Relaxed structures: NaLaZn2Cd2P4

A uniaxial stress strained NaLaZn2Cd2P4 along [010]. Positive strain is tensile. Indices refer to the conventional cell of the ordered crystal (Pm). The atoms and the rest of the lattice relaxed, so that the only stress is the imposed one.

NaLaZn2Cd2P4 (Pm), +1% uniaxial strain along [010], relaxed in PBEsol (VASP):
{"group": "Pm", "cell": {"a": 6.992, "b": 4.199, "c": 7.129, "beta": 90.43}, "sites": [["Cd", "1a", 0.6294, 0, 0.3336], ["Cd", "1b", 0.6361, 0.5, 0.827], ["La", "1b", 0.9985, 0.5, 0.4946], ["Na", "1a", 0.0007, 0, 0.0041], ["P", "1a", 0.2544, 0, 0.3365], ["P", "1a", 0.7651, 0, 0.6661], ["P", "1b", 0.2621, 0.5, 0.8324], ["P", "1b", 0.7399, 0.5, 0.1684], ["Zn", "1a", 0.3475, 0, 0.6739], ["Zn", "1b", 0.3664, 0.5, 0.1634]]}

NaLaZn2Cd2P4 (Pm), +2% uniaxial strain along [010], relaxed in PBEsol (VASP):
{"group": "Pm", "cell": {"a": 6.965, "b": 4.24, "c": 7.117, "beta": 90.38}, "sites": [["Cd", "1a", 0.63, 0, 0.3315], ["Cd", "1b", 0.6369, 0.5, 0.8263], ["La", "1b", 0.9993, 0.5, 0.4955], ["Na", "1a", 0.0008, 0, 0.0039], ["P", "1a", 0.2531, 0, 0.3372], ["P", "1a", 0.7635, 0, 0.6658], ["P", "1b", 0.2614, 0.5, 0.8328], ["P", "1b", 0.7391, 0.5, 0.1688], ["Zn", "1a", 0.3496, 0, 0.6745], ["Zn", "1b", 0.3664, 0.5, 0.1637]]}

NaLaZn2Cd2P4 (Pm), +3% uniaxial strain along [010], relaxed in PBEsol (VASP):
{"group": "Pm", "cell": {"a": 6.94, "b": 4.282, "c": 7.105, "beta": 90.33}, "sites": [["Cd", "1a", 0.6305, 0, 0.3296], ["Cd", "1b", 0.6375, 0.5, 0.8256], ["La", "1b", 0.0001, 0.5, 0.4963], ["Na", "1a", 0.001, 0, 0.0036], ["P", "1a", 0.2519, 0, 0.3381], ["P", "1a", 0.7618, 0, 0.6655], ["P", "1b", 0.2608, 0.5, 0.8332], ["P", "1b", 0.7384, 0.5, 0.1692], ["Zn", "1a", 0.3516, 0, 0.6751], ["Zn", "1b", 0.3665, 0.5, 0.1639]]}

NaLaZn2Cd2P4 (Pm), +3% uniaxial strain along [010], other dimensions held, relaxed in PBEsol (VASP):
{"group": "Pm", "cell": {"a": 7.019, "b": 4.282, "c": 7.141, "beta": 90.48}, "sites": [["Cd", "1a", 0.6296, 0, 0.3324], ["Cd", "1b", 0.6382, 0.5, 0.8245], ["La", "1b", 0.9988, 0.5, 0.4947], ["Na", "1a", 0.0004, 0, 0.0047], ["P", "1a", 0.2535, 0, 0.3382], ["P", "1a", 0.7662, 0, 0.6656], ["P", "1b", 0.2643, 0.5, 0.832], ["P", "1b", 0.7355, 0.5, 0.1697], ["Zn", "1a", 0.346, 0, 0.6746], ["Zn", "1b", 0.3675, 0.5, 0.1636]]}
